Relaxed structures: Mo

Biaxial strain was applied to pure Mo in the (001) plane. Positive strain is tensile. The atoms and the rest of the lattice relaxed, so that the only stress is the imposed one.

Mo (Im-3m), -0.75% biaxial strain in the (001) plane, relaxed in PBE (Quantum ESPRESSO):
{"group": "I4/mmm", "cell": {"a": 3.134, "c": 3.173}, "sites": [["Mo", "2a", 0, 0, 0]]}

Mo (Im-3m), +0.75% biaxial strain in the (001) plane, relaxed in PBE (Quantum ESPRESSO):
{"group": "I4/mmm", "cell": {"a": 3.182, "c": 3.144}, "sites": [["Mo", "2a", 0, 0, 0]]}

Mo (Im-3m), +1.5% biaxial strain in the (001) plane, relaxed in PBE (Quantum ESPRESSO):
{"group": "I4/mmm", "cell": {"a": 3.206, "c": 3.129}, "sites": [["Mo", "2a", 0, 0, 0]]}

Mo (Im-3m), +1.5% biaxial strain in the (001) plane, other dimensions held, relaxed in PBE (Quantum ESPRESSO):
{"group": "I4/mmm", "cell": {"a": 3.206, "c": 3.158}, "sites": [["Mo", "2a", 0, 0, 0]]}
